Relaxed structures: In2GaAl3N6

The amount of Hg in In2GaAl3N6 was varied, by putting it in place of one Al atom (site 3 of 3) in cells of 36 and 24 atoms. In each cell the atoms and the lattice relaxed.

In2GaAl3N6 (Cm), relaxed in PBEsol (Quantum ESPRESSO):
{"group": "Cm", "cell": {"a": 11.915, "b": 3.248, "c": 7.796, "beta": 104.86}, "sites": [["Al", "2a", 0.1098, 0, 0.2135], ["Al", "2a", 0.2223, 0.5, 0.9576], ["Al", "2a", 0.3891, 0, 0.2634], ["Ga", "2a", 0.4446, 0, 0.9032], ["In", "2a", 0.055, 0, 0.612], ["In", "2a", 0.2826, 0.5, 0.5537], ["N", "2a", 0.0187, 0.5, 0.1559], ["N", "2a", 0.0741, 0.5, 0.7915], ["N", "2a", 0.1755, 0, 0.4582], ["N", "2a", 0.2373, 0, 0.0964], ["N", "2a", 0.3474, 0.5, 0.8395], ["N", "2a", 0.4037, 0.5, 0.3951]]}

Hg substituting for Al (site 3 of 3) in In2GaAl3N6 (Cm), 11.1% Hg, spin-polarized, relaxed in PBEsol (Quantum ESPRESSO):
36
Lattice="-6.0384 -4.914 0.046 6.0384 -4.914 -0.046 -2.0062 0 7.5761" pbc="T T T"
Hg 3.2 -6.552 0.35
Al -2.785 -4.937 0.327
Al 3.254 -3.253 0.281
Ga 0.408 -8.216 0.745
Ga 0.408 -4.888 0.745
Ga 0.561 -1.638 0.709
N -4.503 -4.889 1.236
N 1.536 -3.301 1.19
N 1.2 -6.552 1.375
N -1.366 -8.211 1.59
N -1.366 -4.893 1.59
N -1.041 -1.638 1.746
In -1.424 -6.552 2.93
In 4.598 -4.901 2.911
In -1.441 -3.289 2.957
In 1.713 -6.552 3.443
In -4.303 -4.916 3.403
In 1.735 -3.274 3.357
N -3.193 -6.552 4.106
N 2.852 -4.91 4.053
N -3.187 -3.28 4.099
N -0.071 -6.552 4.603
N -6.075 -4.913 4.609
N -0.037 -3.277 4.563
Al -0.148 -8.199 5.571
Al -0.148 -4.905 5.571
Al -0.126 -1.638 5.559
Al 3.16 -4.89 5.907
Al -2.896 -6.552 5.966
Al -2.879 -3.3 5.953
N -1.899 -8.183 6.397
N -1.899 -4.921 6.397
N -1.902 -1.638 6.382
N 1.401 -4.699 6.661
N -4.637 -3.49 6.707
N -4.672 -6.552 6.861

Hg substituting for Al (site 3 of 3) in In2GaAl3N6 (Cm), 16.7% Hg, spin-polarized, relaxed in PBEsol (Quantum ESPRESSO):
24
Lattice="-6.0489 1.6107 0.0498 0.0287 6.5482 0.0071 1.9997 -3.2735 -7.6597" pbc="T T T"
Hg -0.831 -1.653 -7.296
Al -0.773 1.619 -7.31
Ga -3.558 0.008 -6.865
Ga -3.613 3.222 -6.866
N -2.497 1.629 -6.397
N -2.777 4.863 -6.204
N 0.66 1.601 -6.062
N 0.879 -1.586 -5.877
In 0.59 3.252 -4.711
In 0.576 0.041 -4.614
In -2.302 1.629 -4.213
In -2.308 4.897 -4.118
N -1.192 -0.007 -3.496
N -1.152 3.25 -3.525
N -4.052 1.629 -2.961
N -4.124 4.878 -3.004
Al -4.175 3.269 -1.985
Al -4.152 6.506 -1.998
Al -0.841 3.291 -1.665
Al -0.868 -0.024 -1.64
N 0.11 1.632 -1.179
N 0.16 4.908 -1.192
N -2.611 3.465 -0.894
N -2.613 6.33 -0.884
